Relaxed structures: WPt2

The outermost plane of Pt on both faces of a (010) film of WPt2 was replaced by Pd, Ir or Au. The film has 12 atoms in its cell. They relaxed, at the in-plane lattice that an earlier step gave it.

A (010) film of WPt2, about 8 Å thick, relaxed in PBEsol:
12
Lattice="8.2609 0 0 0 2.7587 0 0 0 18.9101" pbc="T T F"
Pt 1.439 1.379 6.527
Pt 6.822 1.379 6.527
W 4.13 1.379 6.651
W 0 0 8.376
Pt 2.795 0 8.513
Pt 5.466 0 8.513
Pt 1.336 1.379 10.397
Pt 6.925 1.379 10.397
W 4.13 1.379 10.534
W 0 0 12.259
Pt 2.691 0 12.383
Pt 5.57 0 12.383

A (010) film of WPt2, about 8 Å thick, relaxed in r2SCAN:
12
Lattice="8.2609 0 0 0 2.7587 0 0 0 18.9101" pbc="T T F"
Pt 1.445 1.379 6.49
Pt 6.816 1.379 6.49
W 4.13 1.379 6.634
W 0 0 8.361
Pt 2.794 0 8.508
Pt 5.467 0 8.508
Pt 1.337 1.379 10.402
Pt 6.924 1.379 10.402
W 4.13 1.379 10.549
W 0 0 12.276
Pt 2.686 0 12.421
Pt 5.575 0 12.421

A (010) film of WPt2, about 8 Å thick, with Pd for the outermost Pt, relaxed in PBEsol:
12
Lattice="8.2609 0 0 0 2.7587 0 0 0 18.8556" pbc="T T F"
Pd 1.414 1.379 6.503
Pd 6.847 1.379 6.503
W 4.13 1.379 6.632
W 0 0 8.399
Pt 2.774 0 8.458
Pt 5.487 0 8.458
Pt 1.357 1.379 10.397
Pt 6.904 1.379 10.397
W 4.13 1.379 10.456
W 0 0 12.224
Pd 2.716 0 12.352
Pd 5.545 0 12.352

A (010) film of WPt2, about 8 Å thick, with Pd for the outermost Pt, relaxed in r2SCAN:
12
Lattice="8.2609 0 0 0 2.7587 0 0 0 18.8556" pbc="T T F"
Pd 1.416 1.379 6.458
Pd 6.845 1.379 6.458
W 4.13 1.379 6.61
W 0 0 8.395
Pt 2.77 0 8.446
Pt 5.49 0 8.446
Pt 1.36 1.379 10.409
Pt 6.901 1.379 10.409
W 4.13 1.379 10.461
W 0 0 12.245
Pd 2.714 0 12.397
Pd 5.546 0 12.397

A (010) film of WPt2, about 8 Å thick, with Ir for the outermost Pt, relaxed in PBEsol:
12
Lattice="8.2609 0 0 0 2.7587 0 0 0 18.8556" pbc="T T F"
Ir 1.407 1.379 6.548
Ir 6.854 1.379 6.548
W 4.13 1.379 6.625
W 0 0 8.298
Pt 2.788 0 8.466
Pt 5.473 0 8.466
Pt 1.342 1.379 10.39
Pt 6.918 1.379 10.39
W 4.13 1.379 10.558
W 0 0 12.231
Ir 2.723 0 12.308
Ir 5.538 0 12.308

A (010) film of WPt2, about 8 Å thick, with Ir for the outermost Pt, relaxed in r2SCAN:
12
Lattice="8.2609 0 0 0 2.7587 0 0 0 18.8556" pbc="T T F"
Ir 1.414 1.379 6.511
Ir 6.847 1.379 6.511
W 4.13 1.379 6.613
W 0 0 8.276
Pt 2.787 0 8.464
Pt 5.474 0 8.464
Pt 1.343 1.379 10.392
Pt 6.918 1.379 10.392
W 4.13 1.379 10.579
W 0 0 12.243
Ir 2.717 0 12.345
Ir 5.544 0 12.345

A (010) film of WPt2, about 8 Å thick, with Au for the outermost Pt, relaxed in PBEsol:
12
Lattice="8.2609 0 0 0 2.7587 0 0 0 18.8556" pbc="T T F"
Au 1.414 1.379 6.386
Au 6.847 1.379 6.386
W 4.13 1.379 6.577
W 0 0 8.439
Pt 2.784 0 8.457
Pt 5.477 0 8.457
Pt 1.346 1.379 10.399
W 4.13 1.379 10.417
Pt 6.914 1.379 10.399
W 0 0 12.279
Au 2.716 0 12.469
Au 5.545 0 12.469

A (010) film of WPt2, about 8 Å thick, with Au for the outermost Pt, relaxed in r2SCAN:
12
Lattice="8.2609 0 0 0 2.7587 0 0 0 18.8556" pbc="T T F"
Au 1.417 1.379 6.333
Au 6.844 1.379 6.333
W 4.13 1.379 6.557
W 0 0 8.432
Pt 2.78 0 8.445
Pt 5.481 0 8.445
Pt 1.35 1.379 10.41
W 4.13 1.379 10.423
Pt 6.911 1.379 10.41
W 0 0 12.299
Au 2.714 0 12.523
Au 5.547 0 12.523
